Relaxed structures: ZrN

In ZrN, one N atom in 18 was replaced by C, O or S. All runs used one cell of 36 atoms, in which the atoms and the lattice relaxed.

S substituting for N in ZrN (P-3m1), 1 in 18, relaxed in PBEsol (Quantum ESPRESSO):
{"group": "R3m", "cell": {"a": 9.545, "c": 17.17}, "sites": [["N", "3a", 0, 0, 0.5284], ["N", "3a", 0, 0, 0.86], ["N", "9b", 0.1093, 0.2186, 0.0284], ["N", "9b", 0.1094, 0.2189, 0.6916], ["N", "9b", 0.1111, 0.2222, 0.3635], ["N", "18c", 0.0006, 0.3335, 0.5278], ["S", "3a", 0, 0, 0.1945], ["Zr", "9b", 0.2142, 0.4284, 0.7737], ["Zr", "9b", 0.2152, 0.4305, 0.9494], ["Zr", "9b", 0.221, 0.1105, 0.9424], ["Zr", "9b", 0.2213, 0.4426, 0.2776], ["Zr", "9b", 0.2216, 0.1108, 0.7772], ["Zr", "9b", 0.2221, 0.4441, 0.1131]]}
